Relaxed structures: HfZr2C2N

In HfZr2C2N, every Hf atom was replaced by Mo or Ta. Each began in the structure of HfZr2C2N, and the atoms and the lattice relaxed within its symmetry.

HfZr2C2N (P3m1), relaxed in LDA (VASP):
{"group": "P3m1", "cell": {"a": 3.246, "c": 7.953}, "sites": [["C", "1a", 0, 0, 0.5087], ["C", "1c", "2/3", "1/3", 0.162], ["Hf", "1c", "2/3", "1/3", 0.6642], ["N", "1b", "1/3", "2/3", 0.8292], ["Zr", "1a", 0, 0, 0.0017], ["Zr", "1b", "1/3", "2/3", 0.3342]]}

MoZr2C2N (P3m1), unstable to distortion according to a learned potential, relaxed in LDA (VASP):
{"group": "P3m1", "cell": {"a": 3.198, "c": 7.732}, "sites": [["C", "1a", 0, 0, 0.5182], ["C", "1c", "2/3", "1/3", 0.1616], ["Mo", "1c", "2/3", "1/3", 0.6601], ["N", "1b", "1/3", "2/3", 0.825], ["Zr", "1a", 0, 0, 0.9922], ["Zr", "1b", "1/3", "2/3", 0.3429]]}

MoZr2C2N (P3m1), unstable to distortion according to a learned potential, relaxed in r2SCAN (our DFT code):
{"group": "P3m1", "cell": {"a": 3.242, "c": 7.832}, "sites": [["C", "1a", 0, 0, 0.5175], ["C", "1c", "2/3", "1/3", 0.1605], ["Mo", "1c", "2/3", "1/3", 0.6565], ["N", "1b", "1/3", "2/3", 0.8282], ["Zr", "1a", 0, 0, 0.9935], ["Zr", "1b", "1/3", "2/3", 0.3438]]}

TaZr2C2N (P3m1), relaxed in LDA (VASP):
{"group": "P3m1", "cell": {"a": 3.213, "c": 7.849}, "sites": [["C", "1a", 0, 0, 0.5151], ["C", "1c", "2/3", "1/3", 0.1614], ["N", "1b", "1/3", "2/3", 0.8234], ["Ta", "1c", "2/3", "1/3", 0.6628], ["Zr", "1a", 0, 0, 0.999], ["Zr", "1b", "1/3", "2/3", 0.3383]]}

TaZr2C2N (P3m1), held on the lattice of HfZr2C2N, relaxed in LDA (VASP):
{"group": "P3m1", "cell": {"a": 3.246, "c": 7.953}, "sites": [["C", "1a", 0, 0, 0.5158], ["C", "1c", "2/3", "1/3", 0.161], ["N", "1b", "1/3", "2/3", 0.8231], ["Ta", "1c", "2/3", "1/3", 0.6618], ["Zr", "1a", 0, 0, 0.9998], ["Zr", "1b", "1/3", "2/3", 0.3385]]}

TaZr2C2N (P3m1), held on the lattice of HfZr2C2N, relaxed in r2SCAN (our DFT code):
{"group": "P3m1", "cell": {"a": 3.288, "c": 8.065}, "sites": [["C", "1a", 0, 0, 0.5175], ["C", "1c", "2/3", "1/3", 0.1594], ["N", "1b", "1/3", "2/3", 0.8227], ["Ta", "1c", "2/3", "1/3", 0.6587], ["Zr", "1a", 0, 0, 0.0024], ["Zr", "1b", "1/3", "2/3", 0.3392]]}
